Relaxed structures: FeSe

The crystal structure of FeSe was changed from P4/nmm to zinc blende, wurtzite, P63/mmc or rocksalt. The composition was held, and the atoms and the lattice relaxed within each structure's symmetry.

FeSe (F-43m), spin-polarized, not the ground state, relaxed in rev-vdW-DF2 (VASP):
{"group": "F-43m", "cell": {"a": 5.249}, "sites": [["Fe", "4a", 0, 0, 0], ["Se", "4d", 0.25, 0.25, 0.75]]}

FeSe (P63mc), spin-polarized, unstable to distortion according to a learned potential, relaxed in rev-vdW-DF2 (VASP):
{"group": "P6_3mc", "cell": {"a": 3.141, "c": 7.563}, "sites": [["Fe", "2b", "1/3", "2/3", 0.0305], ["Se", "2b", "1/3", "2/3", 0.3455]]}

FeSe (P63/mmc), spin-polarized, relaxed in rev-vdW-DF2 (VASP):
{"group": "P6_3/mmc", "cell": {"a": 3.766, "c": 4.961}, "sites": [["Fe", "2a", 0, 0, 0], ["Se", "2c", "1/3", "2/3", 0.25]]}

FeSe (Fm-3m), spin-polarized, not the ground state, unstable to distortion according to a learned potential, relaxed in rev-vdW-DF2 (VASP):
{"group": "Fm-3m", "cell": {"a": 5.09}, "sites": [["Fe", "4a", 0, 0, 0], ["Se", "4b", 0, 0, 0.5]]}

FeSe (Fm-3m), spin-polarized, not the ground state, unstable to distortion according to a learned potential, relaxed in r2SCAN+rVV10 (VASP) (doubtful):
{"group": "Fm-3m", "cell": {"a": 5.223}, "sites": [["Fe", "4a", 0, 0, 0], ["Se", "4b", 0, 0, 0.5]]}
